Relaxed structures: W2MoSiGe5

Films of W2MoSiGe5 with (001) faces were cut to different thicknesses. Each has the bulk's composition, and bare surfaces. Indices refer to the conventional cell of the ordered crystal (C2). The in-plane lattice was held at the bulk's, and all atoms relaxed.

The (001) surface of W2MoSiGe5 (C2), 6.7 Å film, relaxed in PBEsol:
9
Lattice="4.7577 -0.0001 0 -2.3647 4.1123 0 0 0 17.4982" pbc="T T F"
Ge 3.525 0.771 6.342
Ge -1.169 3.399 6.42
W 1.17 2.049 6.736
Si 1.111 0.67 8.749
Mo -1.166 2.097 8.749
Ge 1.277 3.502 8.749
W 2.333 0.027 10.762
Ge -0.042 1.439 11.079
Ge 2.412 2.706 11.156

The (001) surface of W2MoSiGe5 (C2), 13.5 Å film, relaxed in PBEsol:
18
Lattice="4.7577 -0.0001 0 -2.3647 4.1123 0 0 0 24.2272" pbc="T T F"
Ge 3.544 0.793 6.334
Ge -1.174 3.378 6.415
W 1.179 2.037 6.793
Si 1.156 0.611 8.743
Ge 1.214 3.564 8.718
Mo -1.196 2.093 8.83
W 2.344 0.039 10.99
Ge 0.016 1.392 10.963
Ge 2.346 2.792 10.99
Ge 3.552 0.693 13.238
W 1.173 2.077 13.238
Ge -1.194 3.496 13.265
Mo -1.198 2.096 15.398
Si 1.069 0.762 15.484
Ge 1.286 3.439 15.509
W 2.313 0.065 17.434
Ge -0.076 1.469 17.812
Ge 2.428 2.734 17.894

The (001) surface of W2MoSiGe5 (C2), 20.2 Å film, relaxed in PBEsol:
27
Lattice="4.7577 -0.0001 0 -2.3647 4.1123 0 0 0 30.9562" pbc="T T F"
Ge 3.545 0.794 6.336
Ge -1.179 3.376 6.417
W 1.177 2.035 6.805
Ge 1.208 3.568 8.725
Si 1.163 0.604 8.75
Mo -1.2 2.091 8.84
W 2.343 0.038 11.014
Ge 0.024 1.398 10.965
Ge 2.337 2.787 10.995
Ge 3.561 0.729 13.234
W 1.171 2.077 13.277
Ge -1.205 3.477 13.267
Si 1.16 0.729 15.478
Mo 3.548 2.102 15.478
Ge 1.197 3.487 15.478
W 2.331 0.061 17.679
Ge -0.02 1.415 17.689
Ge 2.368 2.804 17.722
W 1.158 2.1 19.943
Ge 3.53 0.712 19.962
Ge -1.198 3.523 19.992
Mo -1.215 2.117 22.116
Si 1.053 0.795 22.206
Ge 1.273 3.456 22.231
W 2.297 0.087 24.152
Ge -0.093 1.489 24.539
Ge 2.415 2.758 24.62
